Pb3Zr2SnO9 (P3m1)

This crystal was derived from Pb3Zr2TiO9 (P3m1) by replacing Ti by Sn.

Method
We optimised the atoms and lattice with plane-wave HSE06 in our DFT code, keeping the symmetry. We then ran mBEEF (VASP) on the result. For comparison we relaxed it with r2SCAN (our DFT code) and the machine-learned potential SevenNet-0+D3(BJ).

Computing times, on virtual CPUs of a shared AMD EPYC server
Method | k-points | One run
HSE06 (our DFT code) | 5×5×4 | 82 s on 4 CPUs
HSE06 (VASP) | 3×3×2 | not given
r2SCAN (our DFT code) | 5×5×4 | 67 s on 1 CPU
mBEEF (VASP) | 5×5×4 | not given
M06-SX (VASP) | 3×3×2 | not given
SevenNet-0+D3(BJ) | n/a | under 1 s on 1 CPU
One run is the wall time to compute the 15-atom cell from scratch, at fixed geometry with those k-points, plus any analysis of its bands, orbitals and charges, which differs between methods. Semilocal runs correct the energies, forces and stresses of HSE06 (VASP) for a coarse k-mesh, and a single run's time leaves them out.

Spin-orbit coupling is left out of the properties listed below, though the crystal holds Pb. mBEEF is a meta-GGA that was fitted to molecules, solids and adsorption together. mBEEF typically makes a semiconductor's gap 0.5 eV too narrow.

Structure
The crystal is trigonal (P3m1). Its primitive cell in extended XYZ format, in Å:
15
Lattice="5.8462 0 0 -2.9231 5.063 0 0 0 7.2694" pbc="T T T"
O -1.532 4.26 5.371
O 0 1.607 5.371
O 1.532 4.26 5.371
O 1.402 2.566 0.546
O 0 4.994 0.546
O -1.402 2.566 0.546
O 4.304 0.89 2.938
O 2.923 3.282 2.938
O 1.542 0.89 2.938
Sn 2.923 1.688 1.555
Zr 0 0 3.921
Zr 0 3.375 6.366
Pb 0 0 7.2
Pb 0 3.375 2.32
Pb 2.923 1.688 4.782

Zr has 6 O at 2.03 to 2.17 Å; Sn has 6 O at 2.03 to 2.11 Å; Pb has 3 O at 2.40 to 2.44 Å.

Stability
At 0 K, PBEsol in our DFT code finds it unstable, with imaginary vibration at the zone centre (down to 85i cm⁻¹).

Properties
Band gap (eV): HSE06 gives 4.20, r2SCAN gives 3.54, mBEEF gives 3.59
Formation energy (eV/atom): HSE06 gives −2.157, r2SCAN gives −2.346, SevenNet-0+D3(BJ) gives −2.199
Volume per atom (Å³): HSE06 gives 14.34, r2SCAN gives 14.41, SevenNet-0+D3(BJ) gives 14.60
Bulk modulus (GPa): SevenNet-0+D3(BJ) gives 125
Harmonic-mean electron mass (m_e): r2SCAN gives 0.373
Harmonic-mean hole mass (m_e): r2SCAN gives 0.96

In HSE06 the gap is direct.